Relaxed structures: MgAu2ZnAl

In MgAu2ZnAl, every Al atom was replaced by Ga, In or Sn. Each began in the structure of MgAu2ZnAl, and the atoms and the lattice relaxed within its symmetry.

MgAu2ZnAl (P3m1), relaxed in r2SCAN+SOC:
{"group": "P3m1", "cell": {"a": 4.455, "c": 5.196}, "sites": [["Al", "1c", "2/3", "1/3", 0.36], ["Au", "1b", "1/3", "2/3", 0.1792], ["Au", "1c", "2/3", "1/3", 0.8425], ["Mg", "1a", 0, 0, 0.9981], ["Zn", "1b", "1/3", "2/3", 0.6639]]}

MgAu2ZnGa (P3m1), relaxed in r2SCAN+SOC:
{"group": "P3m1", "cell": {"a": 4.503, "c": 5.15}, "sites": [["Au", "1b", "1/3", "2/3", 0.1729], ["Au", "1c", "2/3", "1/3", 0.8442], ["Ga", "1c", "2/3", "1/3", 0.3587], ["Mg", "1a", 0, 0, 0.0058], ["Zn", "1b", "1/3", "2/3", 0.6621]]}

MgAu2ZnIn (P3m1), relaxed in PBEsol:
{"group": "P3m1", "cell": {"a": 4.528, "c": 5.405}, "sites": [["Au", "1b", "1/3", "2/3", 0.1671], ["Au", "1c", "2/3", "1/3", 0.8589], ["In", "1c", "2/3", "1/3", 0.3714], ["Mg", "1a", 0, 0, 0.9831], ["Zn", "1b", "1/3", "2/3", 0.6632]]}

MgAu2ZnIn (P3m1), relaxed in r2SCAN+SOC:
{"group": "P3m1", "cell": {"a": 4.549, "c": 5.395}, "sites": [["Au", "1b", "1/3", "2/3", 0.1677], ["Au", "1c", "2/3", "1/3", 0.8579], ["In", "1c", "2/3", "1/3", 0.37], ["Mg", "1a", 0, 0, 0.9839], ["Zn", "1b", "1/3", "2/3", 0.6641]]}

MgAu2ZnSn (P3m1), relaxed in PBEsol:
{"group": "P3m1", "cell": {"a": 4.577, "c": 5.4}, "sites": [["Au", "1b", "1/3", "2/3", 0.1779], ["Au", "1c", "2/3", "1/3", 0.8467], ["Mg", "1a", 0, 0, 0.9845], ["Sn", "1c", "2/3", "1/3", 0.3594], ["Zn", "1b", "1/3", "2/3", 0.6752]]}

MgAu2ZnSn (P3m1), relaxed in r2SCAN+SOC:
{"group": "P3m1", "cell": {"a": 4.585, "c": 5.414}, "sites": [["Au", "1b", "1/3", "2/3", 0.1809], ["Au", "1c", "2/3", "1/3", 0.8414], ["Mg", "1a", 0, 0, 0.9886], ["Sn", "1c", "2/3", "1/3", 0.3553], ["Zn", "1b", "1/3", "2/3", 0.6775]]}

MgAu2ZnSn (P3m1), relaxed in HSE06:
{"group": "P3m1", "cell": {"a": 4.598, "c": 5.447}, "sites": [["Au", "1b", "1/3", "2/3", 0.1724], ["Au", "1c", "2/3", "1/3", 0.8494], ["Mg", "1a", 0, 0, 0.9923], ["Sn", "1c", "2/3", "1/3", 0.3617], ["Zn", "1b", "1/3", "2/3", 0.668]]}

MgAu2ZnSn (P3m1), held on the lattice of MgAu2ZnAl, relaxed in r2SCAN:
{"group": "P3m1", "cell": {"a": 4.462, "c": 5.217}, "sites": [["Au", "1b", "1/3", "2/3", 0.1714], ["Au", "1c", "2/3", "1/3", 0.8543], ["Mg", "1a", 0, 0, 0.984], ["Sn", "1c", "2/3", "1/3", 0.367], ["Zn", "1b", "1/3", "2/3", 0.6671]]}

MgAu2ZnSn (P3m1), held on the lattice of MgAu2ZnAl, relaxed in PBEsol:
{"group": "P3m1", "cell": {"a": 4.451, "c": 5.191}, "sites": [["Au", "1b", "1/3", "2/3", 0.1699], ["Au", "1c", "2/3", "1/3", 0.8582], ["Mg", "1a", 0, 0, 0.9795], ["Sn", "1c", "2/3", "1/3", 0.3698], ["Zn", "1b", "1/3", "2/3", 0.6662]]}

MgAu2ZnSn (P3m1), held on the lattice of MgAu2ZnAl, relaxed in r2SCAN+SOC:
{"group": "P3m1", "cell": {"a": 4.455, "c": 5.196}, "sites": [["Au", "1b", "1/3", "2/3", 0.1705], ["Au", "1c", "2/3", "1/3", 0.8552], ["Mg", "1a", 0, 0, 0.9843], ["Sn", "1c", "2/3", "1/3", 0.3673], ["Zn", "1b", "1/3", "2/3", 0.6664]]}
